Relaxed structures: InGa2AlO6

One point defect at a time was put into InGa2AlO6: Ga-on-Al antisite; In-on-Al antisite. The perfect cell has 40 atoms. Its lattice was held, and the atoms relaxed.

A neutral Ga-on-Al antisite in InGa2AlO6 (R3), 40-atom cell, relaxed in PBEsol (VASP):
{"group": "R3", "cell": {"a": 10.158, "c": 13.638}, "sites": [["Al", "9b", 0.1667, 0.8331, 0.9841], ["Ga", "3a", 0, 0, 0.3516], ["Ga", "3a", 0, 0, 0.6468], ["Ga", "3a", 0, 0, 0.8602], ["Ga", "9b", 0.0024, 0.5018, 0.8594], ["Ga", "9b", 0.1672, 0.3352, 0.6849], ["In", "3a", 0, 0, 0.1378], ["In", "9b", 0.1667, 0.334, 0.4706], ["O", "9b", 0.0083, 0.6723, 0.5876], ["O", "9b", 0.0092, 0.1786, 0.586], ["O", "9b", 0.014, 0.3649, 0.746], ["O", "9b", 0.0173, 0.8636, 0.7488], ["O", "9b", 0.0176, 0.82, 0.0796], ["O", "9b", 0.161, 0.0041, 0.2536], ["O", "9b", 0.1638, 0.4918, 0.5876], ["O", "9b", 0.1806, 0.6974, 0.0798]]}

A neutral In-on-Al antisite in InGa2AlO6 (R3), 40-atom cell, relaxed in PBEsol (VASP):
{"group": "R3", "cell": {"a": 10.158, "c": 13.638}, "sites": [["Al", "9b", 0.1665, 0.832, 0.9837], ["Ga", "3a", 0, 0, 0.3514], ["Ga", "3a", 0, 0, 0.8613], ["Ga", "9b", 0.0072, 0.5043, 0.8578], ["Ga", "9b", 0.1686, 0.34, 0.6848], ["In", "3a", 0, 0, 0.1377], ["In", "3a", 0, 0, 0.6389], ["In", "9b", 0.1676, 0.3365, 0.4694], ["O", "9b", 0.0069, 0.6731, 0.5889], ["O", "9b", 0.0102, 0.1945, 0.5837], ["O", "9b", 0.0138, 0.3659, 0.7454], ["O", "9b", 0.0188, 0.8211, 0.08], ["O", "9b", 0.0237, 0.8627, 0.7532], ["O", "9b", 0.1604, 0.0066, 0.2534], ["O", "9b", 0.1652, 0.4945, 0.5888], ["O", "9b", 0.1808, 0.6965, 0.081]]}
